HfTi2SiO8 (Imm2)

HfTi2SiO8 was built from HfTi2GeO8 (Imm2; itself made from TiO2 by substitution) by replacing Ge by Si.

Structure relaxed by HSE06 in the program VASP. Relaxed separately: r2SCAN (VASP) and the machine-learned potential MACE-MPA-0.

Computing times, on virtual CPUs of a shared Intel Xeon server
Method | k-points | One run
HSE06 (VASP) | 3×3×3 | not given
r2SCAN (VASP) | 6×6×6 | not given
TASK (GPAW) | 6×6×6 | 3.5 min on 6 CPUs
mBJ (VASP) | 6×6×6 | not given
DSH (VASP) | 3×3×3 | not given
MACE-MPA-0 | n/a | under 1 s on 1 CPU
One run is the wall time to compute the 12-atom cell from scratch, at fixed geometry with those k-points, plus any analysis of its bands, orbitals and charges, which differs between methods. One run of DSH (VASP) leaves out the run for its permittivity. Semilocal runs correct the energies, forces and stresses of HSE06 (VASP) for a coarse k-mesh, and a single run's time leaves them out.

A machine-learned potential finds that this structure, once disturbed, distorts and gains at least 8 meV per atom. The HSE06 k-mesh is coarse, which can put its gap about 0.05 eV off.

Property | Method and value
Band gap (eV) | HSE06 gives 3.42, r2SCAN gives 2.13
Formation energy (eV/atom) | HSE06 gives −3.162, r2SCAN gives −3.300, MACE-MPA-0 gives −3.142
Volume per atom (Å³) | HSE06 gives 10.16, r2SCAN gives 10.25, MACE-MPA-0 gives 10.44
Harmonic-mean electron mass (m_e) | r2SCAN gives 1.914
Harmonic-mean hole mass (m_e) | r2SCAN gives 1.81
Highest TO phonon at Γ (cm⁻¹) | MACE-MPA-0 gives 816

In HSE06 the gap is direct; the valence edge is mainly O p; the conduction edge is mainly Ti d.

At 0 K, PBEsol in the program VASP finds it unstable, with imaginary vibration at the zone centre (down to 150i cm⁻¹).

The crystal is orthorhombic (Imm2). Its primitive cell in extended XYZ format, in Å:
12
Lattice="-3.2213 3.197 2.9586 3.2213 -3.197 2.9586 3.2213 3.197 -2.9586" pbc="T T T"
O 1.178 3.197 1.35
O 3.221 1.901 -0.09
O 0 1.296 2.868
O -1.178 3.197 1.35
O 4.408 0 1.606
O 0 5.056 0.07
O 0 1.338 0.07
O 2.034 0 1.606
Ti 3.221 0 0.01
Ti 0 0 1.483
Si 0 3.197 0.028
Hf 0 0 4.443

Hf has 6 O at 2.04 to 2.05 Å; Ti has 6 O at 1.90 to 2.04 Å; Si has 6 O at 1.77 to 1.86 Å.